Relaxed structures: CoPSe

In CoPSe, every Co atom was replaced by Mn, Fe, Ni or Cu. Each began in the structure of CoPSe, and the atoms and the lattice relaxed within its symmetry.

CoPSe (Pmn21), relaxed in r2SCAN+rVV10 (our DFT code):
{"group": "Pmn2_1", "cell": {"a": 3.465, "b": 4.593, "c": 5.553}, "sites": [["Co", "2a", 0, 0.2305, 0.9996], ["P", "2a", 0, 0.0397, 0.3686], ["Se", "2a", 0, 0.4491, 0.6186]]}

CoPSe (Pmn21), relaxed in HSE06 (our DFT code):
{"group": "Pmn2_1", "cell": {"a": 3.473, "b": 4.577, "c": 5.552}, "sites": [["Co", "2a", 0, 0.2336, 0.9991], ["P", "2a", 0, 0.041, 0.3706], ["Se", "2a", 0, 0.4471, 0.617]]}

CoPSe (Pmn21), relaxed in HISS (our DFT code):
{"group": "Pmn2_1", "cell": {"a": 3.467, "b": 4.569, "c": 5.545}, "sites": [["Co", "2a", 0, 0.2338, 0.9989], ["P", "2a", 0, 0.0427, 0.3721], ["Se", "2a", 0, 0.445, 0.6157]]}

CoPSe (Pmn21), relaxed in LDA (CP2K):
{"group": "Pmn2_1", "cell": {"a": 3.432, "b": 4.539, "c": 5.496}, "sites": [["Co", "2a", 0, 0.2307, 0.9999], ["P", "2a", 0, 0.0359, 0.3658], ["Se", "2a", 0, 0.4522, 0.621]]}

MnPSe (Pmn21), relaxed in PBEsol (our DFT code):
{"group": "Pmn2_1", "cell": {"a": 2.9, "b": 5.048, "c": 5.759}, "sites": [["Mn", "2a", 0, 0.2405, 0.0039], ["P", "2a", 0, 0.0593, 0.3527], ["Se", "2a", 0, 0.4244, 0.6301]]}

MnPSe (Pmn21), relaxed in r2SCAN+rVV10 (our DFT code):
{"group": "Pmn2_1", "cell": {"a": 2.942, "b": 5.045, "c": 5.803}, "sites": [["Mn", "2a", 0, 0.2398, 0.0041], ["P", "2a", 0, 0.0614, 0.3553], ["Se", "2a", 0, 0.4254, 0.6273]]}

MnPSe (Pmn21), relaxed in HSE06 (our DFT code):
{"group": "Pmn2_1", "cell": {"a": 2.911, "b": 5.007, "c": 5.818}, "sites": [["Mn", "2a", 0, 0.2415, 0.0035], ["P", "2a", 0, 0.0656, 0.3589], ["Se", "2a", 0, 0.4242, 0.6243]]}

MnPSe (Pmn21), relaxed in HISS (our DFT code):
{"group": "Pmn2_1", "cell": {"a": 2.922, "b": 4.973, "c": 5.851}, "sites": [["Mn", "2a", 0, 0.2423, 0.0028], ["P", "2a", 0, 0.0687, 0.363], ["Se", "2a", 0, 0.4231, 0.6208]]}

MnPSe (Pmn21), relaxed in LDA (CP2K):
{"group": "Pmn2_1", "cell": {"a": 2.89, "b": 5.027, "c": 5.728}, "sites": [["Mn", "2a", 0, 0.2399, 0.0038], ["P", "2a", 0, 0.0584, 0.3527], ["Se", "2a", 0, 0.4254, 0.6302]]}

FePSe (Pmn21), spin-polarized, unstable to distortion according to a learned potential, relaxed in PBEsol (our DFT code):
{"group": "Pmn2_1", "cell": {"a": 3.126, "b": 4.86, "c": 5.637}, "sites": [["Fe", "2a", 0, 0.2353, 0.0016], ["P", "2a", 0, 0.0513, 0.3581], ["Se", "2a", 0, 0.4309, 0.627]]}

FePSe (Pmn21), spin-polarized, unstable to distortion according to a learned potential, relaxed in r2SCAN+rVV10 (our DFT code):
{"group": "Pmn2_1", "cell": {"a": 3.22, "b": 4.831, "c": 5.682}, "sites": [["Fe", "2a", 0, 0.2349, 0.0013], ["P", "2a", 0, 0.0537, 0.3619], ["Se", "2a", 0, 0.4319, 0.6235]]}

FePSe (Pmn21), spin-polarized, unstable to distortion according to a learned potential, relaxed in HSE06 (our DFT code):
{"group": "Pmn2_1", "cell": {"a": 3.258, "b": 4.784, "c": 5.702}, "sites": [["Fe", "2a", 0, 0.2365, 0.0006], ["P", "2a", 0, 0.0559, 0.3655], ["Se", "2a", 0, 0.4308, 0.6206]]}

FePSe (Pmn21), spin-polarized, unstable to distortion according to a learned potential, relaxed in HISS (our DFT code) (doubtful: it relaxed to a cell whose proportions differ from the given one's by over 8%):
{"group": "Pmn2_1", "cell": {"a": 3.433, "b": 4.699, "c": 5.712}, "sites": [["Fe", "2a", 0, 0.2341, 0.9994], ["P", "2a", 0, 0.0534, 0.3707], ["Se", "2a", 0, 0.435, 0.6166]]}

FePSe (Pmn21), spin-polarized, unstable to distortion according to a learned potential, relaxed in LDA (CP2K):
{"group": "Pmn2_1", "cell": {"a": 3.117, "b": 4.84, "c": 5.614}, "sites": [["Fe", "2a", 0, 0.2348, 0.0016], ["P", "2a", 0, 0.0504, 0.3579], ["Se", "2a", 0, 0.4317, 0.6272]]}

NiPSe (Pmn21), relaxed in PBEsol (our DFT code):
{"group": "Pmn2_1", "cell": {"a": 3.547, "b": 4.65, "c": 5.597}, "sites": [["Ni", "2a", 0, 0.2235, 0.9988], ["P", "2a", 0, 0.0389, 0.3696], ["Se", "2a", 0, 0.4483, 0.6183]]}

NiPSe (Pmn21), relaxed in r2SCAN+rVV10 (our DFT code):
{"group": "Pmn2_1", "cell": {"a": 3.553, "b": 4.705, "c": 5.631}, "sites": [["Ni", "2a", 0, 0.2218, 0.9985], ["P", "2a", 0, 0.0429, 0.3716], ["Se", "2a", 0, 0.443, 0.6165]]}

NiPSe (Pmn21), relaxed in HSE06 (our DFT code):
{"group": "Pmn2_1", "cell": {"a": 3.574, "b": 4.702, "c": 5.581}, "sites": [["Ni", "2a", 0, 0.2239, 0.9982], ["P", "2a", 0, 0.041, 0.3722], ["Se", "2a", 0, 0.4392, 0.6163]]}

NiPSe (Pmn21), relaxed in HISS (our DFT code):
{"group": "Pmn2_1", "cell": {"a": 3.576, "b": 4.719, "c": 5.522}, "sites": [["Ni", "2a", 0, 0.2232, 0.998], ["P", "2a", 0, 0.0417, 0.373], ["Se", "2a", 0, 0.4318, 0.6156]]}

NiPSe (Pmn21), relaxed in LDA (CP2K):
{"group": "Pmn2_1", "cell": {"a": 3.515, "b": 4.624, "c": 5.557}, "sites": [["Ni", "2a", 0, 0.2231, 0.999], ["P", "2a", 0, 0.0383, 0.3687], ["Se", "2a", 0, 0.4484, 0.619]]}

CuPSe (Pmn21), relaxed in r2SCAN+rVV10 (our DFT code):
{"group": "Pmn2_1", "cell": {"a": 3.574, "b": 4.997, "c": 5.853}, "sites": [["Cu", "2a", 0, 0.2137, 0.9977], ["P", "2a", 0, 0.0678, 0.3792], ["Se", "2a", 0, 0.4181, 0.6098]]}

CuPSe (Pmn21), relaxed in HSE06 (our DFT code):
{"group": "Pmn2_1", "cell": {"a": 3.56, "b": 5.133, "c": 5.854}, "sites": [["Cu", "2a", 0, 0.2166, 0.9976], ["P", "2a", 0, 0.0729, 0.3798], ["Se", "2a", 0, 0.4065, 0.6093]]}

CuPSe (Pmn21), relaxed in HISS (our DFT code):
{"group": "Pmn2_1", "cell": {"a": 3.547, "b": 5.176, "c": 5.822}, "sites": [["Cu", "2a", 0, 0.2161, 0.9975], ["P", "2a", 0, 0.0756, 0.3802], ["Se", "2a", 0, 0.4014, 0.609]]}

CuPSe (Pmn21), relaxed in LDA (CP2K):
{"group": "Pmn2_1", "cell": {"a": 3.585, "b": 4.846, "c": 5.811}, "sites": [["Cu", "2a", 0, 0.2185, 0.9986], ["P", "2a", 0, 0.0595, 0.3772], ["Se", "2a", 0, 0.428, 0.6109]]}
